Relaxed structures: Pb2SnSe2Te

A uniaxial stress strained Pb2SnSe2Te along [100]. Positive strain is tensile. The atoms and the rest of the lattice relaxed, so that the only stress is the imposed one.

Pb2SnSe2Te (I4mm), -0.75% uniaxial strain along [100], relaxed in PBEsol (VASP):
{"group": "Imm2", "cell": {"a": 4.342, "b": 4.394, "c": 18.531}, "sites": [["Pb", "2a", 0, 0, 0.3268], ["Pb", "2a", 0, 0, 0.9961], ["Se", "2a", 0, 0, 0.1674], ["Se", "2a", 0, 0, 0.8331], ["Sn", "2a", 0, 0, 0.6712], ["Te", "2a", 0, 0, 0.5055]]}

Pb2SnSe2Te (I4mm), -1.5% uniaxial strain along [100], relaxed in PBEsol (VASP):
{"group": "Imm2", "cell": {"a": 4.309, "b": 4.415, "c": 18.538}, "sites": [["Pb", "2b", 0, 0.5, 0.3267], ["Pb", "2b", 0, 0.5, 0.9958], ["Se", "2b", 0, 0.5, 0.1675], ["Se", "2b", 0, 0.5, 0.8331], ["Sn", "2b", 0, 0.5, 0.6712], ["Te", "2b", 0, 0.5, 0.5057]]}

Pb2SnSe2Te (I4mm), -2.25% uniaxial strain along [100], relaxed in PBEsol (VASP):
{"group": "Imm2", "cell": {"a": 4.276, "b": 4.435, "c": 18.545}, "sites": [["Pb", "2a", 0, 0, 0.3266], ["Pb", "2a", 0, 0, 0.9955], ["Se", "2a", 0, 0, 0.1676], ["Se", "2a", 0, 0, 0.8332], ["Sn", "2a", 0, 0, 0.6712], ["Te", "2a", 0, 0, 0.5059]]}

Pb2SnSe2Te (I4mm), -2.25% uniaxial strain along [100], other dimensions held, relaxed in PBEsol (VASP):
{"group": "Imm2", "cell": {"a": 4.276, "b": 4.375, "c": 18.525}, "sites": [["Pb", "2a", 0, 0, 0.3266], ["Pb", "2a", 0, 0, 0.995], ["Se", "2a", 0, 0, 0.1677], ["Se", "2a", 0, 0, 0.8332], ["Sn", "2a", 0, 0, 0.6712], ["Te", "2a", 0, 0, 0.5064]]}
